Relaxed structures: Sc4In3AlN8

One point defect at a time was put into Sc4In3AlN8: N vacancy (next to 1 Al and 5 Sc); Al-on-In antisite (site 1 of 3); N interstitial. The perfect cell has 32 atoms. Its lattice was held, and the atoms relaxed.

A neutral N vacancy (next to 1 Al and 5 Sc) in Sc4In3AlN8 (Pm), 32-atom cell, relaxed in r2SCAN:
31
Lattice="5.5246 -3.1943 0.0075 -5.5246 -3.1943 -0.0075 1.8274 -3.1943 -10.4065" pbc="T T T"
In 1.844 -6.381 -10.374
In 4.571 -4.791 -10.362
In 1.844 -3.202 -10.374
In -0.949 -4.791 -10.35
N 0.979 -7.986 -8.964
N 0.959 -4.791 -8.958
N -1.922 -6.378 -8.916
N 3.603 -6.399 -8.908
Al 2.642 -7.986 -7.795
Sc 0.006 -6.426 -7.833
Sc 5.53 -6.351 -7.825
Al 2.743 -4.791 -7.722
N 1.89 -6.382 -6.591
N 1.89 -3.201 -6.591
N 4.55 -4.791 -6.545
Sc 0.927 -7.986 -5.268
Sc 3.644 -6.354 -5.233
Sc 0.985 -4.791 -5.204
Sc 3.644 -3.228 -5.233
N 0.036 -6.382 -4.007
N -2.813 -4.791 -3.962
N 2.716 -4.791 -3.961
N 0.036 -3.201 -4.007
In -0.92 -4.791 -2.67
In 4.611 -4.791 -2.654
Sc 1.838 -6.397 -2.636
Sc 1.838 -3.186 -2.636
N 0.945 -4.791 -1.313
N -1.849 -3.195 -1.281
N 3.676 -3.193 -1.273
N 0.946 -1.597 -1.322

A neutral N vacancy (next to 1 Al and 5 Sc) in Sc4In3AlN8 (Pm), 32-atom cell, relaxed in PBEsol:
31
Lattice="5.5016 -3.1833 0.0091 -5.5016 -3.1833 -0.0091 1.8166 -3.1833 -10.3593" pbc="T T T"
In 1.835 -6.359 -10.327
In -0.946 -4.775 -10.299
In 4.55 -4.775 -10.309
In 1.835 -3.191 -10.327
N 0.97 -7.958 -8.914
N -1.916 -6.357 -8.866
N 3.585 -6.376 -8.856
N 0.952 -4.775 -8.905
Sc 0.008 -6.407 -7.798
Sc 5.509 -6.326 -7.789
Al 2.643 -7.958 -7.741
Al 2.73 -4.775 -7.679
N 1.874 -6.358 -6.552
N 1.874 -3.192 -6.552
N 4.533 -4.775 -6.508
Sc 0.919 -7.958 -5.247
Sc 3.626 -6.33 -5.205
Sc 0.978 -4.775 -5.185
Sc 3.626 -3.22 -5.205
N 0.037 -6.358 -4.002
N -2.809 -4.775 -3.952
N 2.696 -4.775 -3.954
N 0.037 -3.192 -4.002
In -0.92 -4.775 -2.666
In 4.589 -4.775 -2.651
Sc 1.826 -6.376 -2.627
Sc 1.826 -3.174 -2.627
N 0.947 -4.775 -1.316
N -1.842 -3.184 -1.281
N 3.659 -3.183 -1.272
N 0.946 -1.592 -1.326

A neutral Al-on-In antisite (site 1 of 3) in Sc4In3AlN8 (Pm), 32-atom cell, relaxed in r2SCAN:
32
Lattice="5.5246 -3.1943 0.0075 -5.5246 -3.1943 -0.0075 1.8274 -3.1943 -10.4065" pbc="T T T"
In 1.843 -6.389 -10.365
In -0.944 -4.789 -10.354
In 4.581 -4.794 -10.347
Al 1.837 -3.194 -10.32
N 1.013 -8.061 -9.047
N -2.022 -6.389 -9.023
N 1.013 -4.716 -9.047
N 3.585 -6.389 -8.914
Sc -0.004 -6.389 -7.827
Sc 5.521 -6.389 -7.826
Al -2.797 -4.812 -7.802
Al 2.728 -4.771 -7.795
N 1.865 -6.389 -6.592
N -0.968 -4.804 -6.554
N 1.886 -3.194 -6.585
N 4.556 -4.779 -6.546
Sc 0.926 -7.983 -5.257
Sc -1.861 -6.389 -5.277
Sc 3.661 -6.389 -5.273
Sc 0.926 -4.794 -5.257
N 0.039 -6.389 -4.001
N 0.049 -3.194 -3.983
N -2.827 -4.806 -3.945
N 2.697 -4.777 -3.938
Sc 1.816 -6.389 -2.578
In -0.92 -4.807 -2.629
In 4.604 -4.776 -2.622
Sc 1.815 -3.194 -2.62
N 0.922 -4.861 -1.256
N -1.845 -3.194 -1.302
N 0.922 -1.528 -1.256
N 3.802 -3.194 -1.167

A neutral Al-on-In antisite (site 1 of 3) in Sc4In3AlN8 (Pm), 32-atom cell, relaxed in PBEsol:
32
Lattice="5.5016 -3.1833 0.0091 -5.5016 -3.1833 -0.0091 1.8166 -3.1833 -10.3593" pbc="T T T"
In 1.832 -6.367 -10.319
In -0.942 -4.772 -10.305
In 4.56 -4.777 -10.296
Al 1.83 -3.183 -10.281
N 1.001 -8.032 -8.997
N -2.016 -6.367 -8.977
N 1.001 -4.702 -8.997
N 3.566 -6.367 -8.862
Sc -0.006 -6.367 -7.797
Sc 5.497 -6.367 -7.79
Al -2.784 -4.792 -7.754
Al 2.718 -4.758 -7.745
N 1.853 -6.367 -6.555
N -0.964 -4.787 -6.519
N 4.538 -4.763 -6.51
N 1.873 -3.183 -6.548
Sc -1.854 -6.367 -5.251
Sc 0.919 -7.955 -5.239
Sc 3.646 -6.367 -5.244
Sc 0.919 -4.778 -5.239
N 0.042 -6.367 -3.994
N 0.052 -3.183 -3.975
N -2.824 -4.79 -3.934
N 2.677 -4.76 -3.925
Sc 1.808 -6.367 -2.574
In -0.919 -4.791 -2.629
In 4.583 -4.759 -2.62
Sc 1.801 -3.183 -2.61
N 0.921 -4.847 -1.256
N -1.837 -3.183 -1.304
N 0.921 -1.52 -1.256
N 3.79 -3.183 -1.16

A neutral N interstitial in Sc4In3AlN8 (Pm), 32-atom cell, relaxed in r2SCAN:
33
Lattice="5.5246 -3.1943 0.0075 -5.5246 -3.1943 -0.0075 1.8274 -3.1943 -10.4065" pbc="T T T"
In 1.808 -9.567 -10.396
In 1.808 -6.405 -10.396
In 4.512 -4.791 -10.302
N 3.603 -6.562 -9.091
N -1.921 -6.215 -9.099
N 0.958 -7.986 -8.991
N 0.943 -4.791 -9.001
Al 2.761 -7.986 -7.855
Sc -0.085 -6.42 -7.832
Sc 5.44 -6.357 -7.824
Al 2.273 -4.791 -7.678
N 4.068 -4.791 -7.419
N 1.814 -6.352 -6.573
N -1.067 -4.791 -6.551
N 1.814 -3.231 -6.573
N 4.733 -4.791 -6.25
Sc 3.612 -6.412 -5.238
Sc -4.571 -4.791 -5.226
Sc 0.851 -4.791 -5.213
Sc 3.612 -3.171 -5.238
N 0.009 -6.386 -3.991
N -2.81 -4.791 -3.97
N 2.66 -4.791 -3.963
N 0.009 -3.197 -3.991
In -0.957 -4.791 -2.656
In 4.575 -4.791 -2.679
Sc 1.795 -6.38 -2.611
Sc 1.795 -3.203 -2.611
N 0.904 -4.791 -1.412
N -1.877 -3.204 -1.311
N 3.648 -3.185 -1.303
N 0.924 -1.597 -1.347
In 2.745 -4.791 -0.033

A neutral N interstitial in Sc4In3AlN8 (Pm), 32-atom cell, relaxed in PBEsol:
33
Lattice="5.5016 -3.1833 0.0091 -5.5016 -3.1833 -0.0091 1.8166 -3.1833 -10.3593" pbc="T T T"
In 1.788 -6.383 -10.357
In 7.289 -6.35 -10.348
In 4.487 -4.775 -10.252
N 3.562 -6.517 -9.027
N -1.939 -6.216 -9.036
N 0.903 -4.775 -8.966
N 0.94 -7.958 -8.941
Al 2.722 -7.958 -7.787
Sc -0.081 -6.395 -7.792
Sc 5.421 -6.338 -7.783
Al 2.278 -4.775 -7.683
N 4.059 -4.775 -7.355
N 1.81 -6.34 -6.546
N -1.048 -4.775 -6.511
N 1.81 -3.21 -6.546
N 4.732 -4.775 -6.208
Sc 3.604 -6.39 -5.215
Sc -4.544 -4.775 -5.199
Sc 0.856 -4.775 -5.204
Sc 3.604 -3.16 -5.215
N 0.02 -6.362 -3.982
N -2.795 -4.775 -3.957
N 2.647 -4.775 -3.955
N 0.02 -3.187 -3.982
In -0.951 -4.775 -2.657
In 4.554 -4.775 -2.675
Sc 1.789 -6.358 -2.604
Sc 1.789 -3.192 -2.604
N 0.904 -4.775 -1.411
N 0.922 -1.592 -1.352
N -1.875 -3.193 -1.307
N 3.627 -3.174 -1.298
In 2.717 -4.775 -0.016
